Relaxed structures: Sn3Se4

Sheets with different numbers of (0001) layers were taken from layered Sn3Se4, stacked as in the bulk. Each sheet stands free in vacuum, and its atoms and in-plane lattice relaxed.

A sheet of Sn3Se4 (R-3m), 1 layer, relaxed in r2SCAN+rVV10:
7
Lattice="4.0202 0 0 -2.0101 3.4816 0 0 0 23.4177" pbc="T T F"
Se 0 0 6.591
Sn 2.01 1.161 8.055
Se 0 2.321 10.014
Sn 0 0 11.709
Se 2.01 1.161 13.404
Sn 0 2.321 15.362
Se 0 0 16.827

A sheet of Sn3Se4 (R-3m), 1 layer, relaxed in rVV10:
7
Lattice="4.111 0 0 -2.0555 3.5602 0 0 0 23.4177" pbc="T T F"
Se 0 0 6.443
Sn 2.056 1.187 7.941
Se 0 2.373 9.979
Sn 0 0 11.709
Se 2.056 1.187 13.439
Sn 0 2.373 15.477
Se 0 0 16.975

A sheet of Sn3Se4 (R-3m), 2 layers, relaxed in r2SCAN+rVV10:
14
Lattice="4.0273 0 0 -2.0137 3.4877 0 0 0 36.5378" pbc="T T F"
Se 0 0 6.587
Sn 2.014 1.163 8.049
Se 0 2.325 9.99
Sn 0 0 11.687
Se 2.014 1.163 13.365
Sn 0 2.325 15.34
Se 0 0 16.803
Se 0 2.325 19.735
Sn 0 0 21.198
Se 2.014 1.163 23.173
Sn 0 2.325 24.851
Se 0 0 26.547
Sn 2.014 1.163 28.489
Se 0 2.325 29.951

A sheet of Sn3Se4 (R-3m), 2 layers, relaxed in rVV10:
14
Lattice="4.1307 0 0 -2.0654 3.5773 0 0 0 36.5378" pbc="T T F"
Se 0 0 6.432
Sn 2.065 1.192 7.917
Se 0 2.385 9.978
Sn 0 0 11.669
Se 2.065 1.192 13.418
Sn 0 2.385 15.402
Se 0 0 16.902
Se 0 2.385 19.636
Sn 0 0 21.136
Se 2.065 1.192 23.12
Sn 0 2.385 24.869
Se 0 0 26.56
Sn 2.065 1.192 28.621
Se 0 2.385 30.106
